Computed properties of Ti3VN4 (Pm-3m)

This crystal was derived from TiN (Fm-3m) by replacing 25% of the Ti by V in an ordered pattern.

Method
Structure relaxed by r2SCAN in the program VASP. Also run on that structure: PBEsol+SOC (VASP). Relaxed separately: PBEsol (VASP).

Computing times, on virtual CPUs of a shared Intel Xeon server
Method | k-points | One run
r2SCAN (VASP) | 10×10×10 | 3.6 min on 2 CPUs
PBEsol (VASP) | 10×10×10 | 3.3 min on 1 CPU
PBEsol+SOC (VASP) | 10×10×10 | 2 min on 8 CPUs
SCAN (VASP) | 10×10×10 | 2.8 min on 4 CPUs
One run is the wall time to compute the 8-atom cell from scratch, at fixed geometry with those k-points, plus any analysis of its bands, orbitals and charges, which differs between methods.

r2SCAN tends to overstate a metal's moments. The density of states is a broadened average over interpolated bands, and can be 20% or more from the value at the Fermi level itself. The spins were started parallel, and another order may lie lower.

Structure
{"space_group": "Pm-3m (No. 221)", "abc_angstrom": [4.225, 4.225, 4.225], "angles": [90, 90, 90], "sites": [["N", "1b", 0.5, 0.5, 0.5], ["N", "3d", 0, 0, 0.5], ["V", "1a", 0, 0, 0], ["Ti", "3c", 0, 0.5, 0.5]]}

Stability
At 0 K, PBEsol finds no imaginary vibration at the zone centre. Its r2SCAN energy of mixing from TiN and VN in the Fm-3m structure is −22 meV/atom.

Properties
Formation energy (eV/atom): r2SCAN gives −1.801, PBEsol gives −1.757
Spin moment per atom (μB): r2SCAN gives 0.21, PBEsol gives 0.09, PBEsol+SOC gives 0.10
Volume per atom (Å³): r2SCAN gives 9.43, PBEsol gives 9.10
Bulk modulus (GPa): r2SCAN gives 283, PBEsol gives 308
Density of states within 0.4 eV of E_F (states/eV per atom): r2SCAN gives 0.49, PBEsol gives 0.54, PBEsol+SOC gives 0.56

It has no band gap in r2SCAN, and the states at the Fermi level are mainly V d and Ti d. The hybrid HSE06 in the program VASP has no result, as it failed a test of convergence. The hybrid HSE03 in the program VASP has no result, as it failed a test of convergence.